Orthorhombic Sc8P4SeS3 from first principles

Sc8P4SeS3 was modelled from Sc2AsSe (Pmmn) by replacing As by P, then replacing 75% of the Se by S in an ordered pattern.

Method
We optimised the atoms and lattice with plane-wave r2SCAN in our DFT code, keeping the symmetry. For comparison we relaxed it with the hybrid HSE06 (our DFT code) and PBEsol (our DFT code).

Computing times, on virtual CPUs of a shared AMD EPYC server
Method | k-points | One run
r2SCAN (our DFT code) | 6×6×6 | 2.7 min on 1 CPU
r2SCAN (GPAW) | 6×6×6 | not given
PBEsol (our DFT code) | 6×6×6 | 1.7 min on 1 CPU
r2SCAN+rVV10 (our DFT code) | 6×6×6 | 1.7 min on 1 CPU
HSEsol (our DFT code) | 6×6×6 | 1.8 min on 12 CPUs
HSE06 (our DFT code) | 6×6×6 | 2.2 min on 16 CPUs
One run is the wall time to compute the 16-atom cell from scratch, at fixed geometry with those k-points, plus any analysis of its bands, orbitals and charges, which differs between methods.

The formation energy's elemental references include orthorhombic P and the S8 molecule. HSE06 tends to make a metal's bands too wide and its moments too large, so a GGA is often nearer to measurement. The density of states is a broadened average over interpolated bands, and can be 20% or more from the value at the Fermi level itself.

Structure
data_Sc8P4SeS3
_symmetry_space_group_name_H-M 'Fmm2'
_symmetry_Int_Tables_number 42
_cell_length_a 7.484
_cell_length_b 10.57
_cell_length_c 15.064
_cell_angle_alpha 90
_cell_angle_beta 90
_cell_angle_gamma 90
loop_
_atom_site_label
_atom_site_fract_x
_atom_site_fract_y
_atom_site_fract_z
Sc1 0.2453 0 0.1932
Sc2 0 0.2498 0.3091
Sc3 0.2551 0 0.4293
Sc4 0 0.244 0.0687
P1 0.25 0.25 0.1871
P2 0 0 0.8114
P3 0 0 0.3145
S1 0.25 0.25 0.4395
S2 0 0 0.0603
Se1 0 0 0.5602

Stability
At 0 K, the machine-learned potential PET-OMAD-S finds no imaginary vibration at the zone centre. Its r2SCAN energy of mixing from Sc2PSe and Sc2PS in the Pmmn structure is +3 meV/atom.

Properties
Method | Formation energy (eV/atom) | Volume per atom (Å³) | Density of states within 0.4 eV of E_F (states/eV per atom)
r2SCAN | −1.956 | 18.62 | 0.36
HSE06 | −1.907 | 18.43 | 0.29
PBEsol | −1.806 | 17.94 | 0.36

It has no band gap in r2SCAN, and the states at the Fermi level are mainly Sc d. It has none in HSEsol or HSE06 either.